Relaxed structures: Sr2Ag2AsPO8

In Sr2Ag2AsPO8, every Ag atom was replaced by Li, Na, K or Au. Each began in the structure of Sr2Ag2AsPO8, and the atoms and the lattice relaxed within its symmetry.

Sr2Li2AsPO8 (Amm2), unstable to distortion according to a learned potential, relaxed in PBEsol:
{"group": "Amm2", "cell": {"a": 6.773, "b": 6.115, "c": 9.147}, "sites": [["As", "2b", 0.5, 0, 0.6381], ["Li", "2a", 0, 0, 0.6468], ["Li", "2b", 0.5, 0, 0.3503], ["O", "4c", 0.1897, 0, 0.2707], ["O", "4c", 0.2897, 0, 0.7367], ["O", "4d", 0, 0.2023, 0.4705], ["O", "4e", 0.5, 0.2178, 0.519], ["P", "2a", 0, 0, 0.3642], ["Sr", "4c", 0.2441, 0, 0.0034]]}

Sr2Na2AsPO8 (Amm2), relaxed in PBEsol:
{"group": "Amm2", "cell": {"a": 7.362, "b": 5.901, "c": 9.348}, "sites": [["As", "2b", 0.5, 0, 0.6473], ["Na", "2a", 0, 0, 0.6753], ["Na", "2b", 0.5, 0, 0.3226], ["O", "4c", 0.1728, 0, 0.2602], ["O", "4c", 0.3097, 0, 0.7471], ["O", "4d", 0, 0.214, 0.4539], ["O", "4e", 0.5, 0.2325, 0.5368], ["P", "2a", 0, 0, 0.3534], ["Sr", "4c", 0.244, 0, 0.0028]]}

Sr2K2AsPO8 (Amm2), relaxed in PBEsol:
{"group": "Amm2", "cell": {"a": 7.816, "b": 5.791, "c": 9.631}, "sites": [["As", "2b", 0.5, 0, 0.6575], ["K", "2a", 0, 0, 0.6866], ["K", "2b", 0.5, 0, 0.312], ["O", "4c", 0.1609, 0, 0.2492], ["O", "4c", 0.3243, 0, 0.7585], ["O", "4d", 0, 0.2202, 0.4382], ["O", "4e", 0.5, 0.2401, 0.5527], ["P", "2a", 0, 0, 0.3421], ["Sr", "4c", 0.2444, 0, 0.0022]]}

Sr2K2AsPO8 (Amm2), held on the lattice of Sr2Ag2AsPO8, relaxed in r2SCAN:
{"group": "Amm2", "cell": {"a": 7.177, "b": 5.983, "c": 9.539}, "sites": [["As", "2b", 0.5, 0, 0.6574], ["K", "2a", 0, 0, 0.6771], ["K", "2b", 0.5, 0, 0.3179], ["O", "4c", 0.1709, 0, 0.2474], ["O", "4c", 0.316, 0, 0.7621], ["O", "4d", 0, 0.2117, 0.4372], ["O", "4e", 0.5, 0.2309, 0.5535], ["P", "2a", 0, 0, 0.3418], ["Sr", "4c", 0.2437, 0, 0.0027]]}

Sr2K2AsPO8 (Amm2), held on the lattice of Sr2Ag2AsPO8, relaxed in PBEsol:
{"group": "Amm2", "cell": {"a": 7.067, "b": 5.999, "c": 9.517}, "sites": [["As", "2b", 0.5, 0, 0.6581], ["K", "2a", 0, 0, 0.6733], ["K", "2b", 0.5, 0, 0.3212], ["O", "4c", 0.1738, 0, 0.2456], ["O", "4c", 0.3131, 0, 0.7642], ["O", "4d", 0, 0.2122, 0.4372], ["O", "4e", 0.5, 0.2316, 0.5533], ["P", "2a", 0, 0, 0.3411], ["Sr", "4c", 0.2436, 0, 0.0028]]}
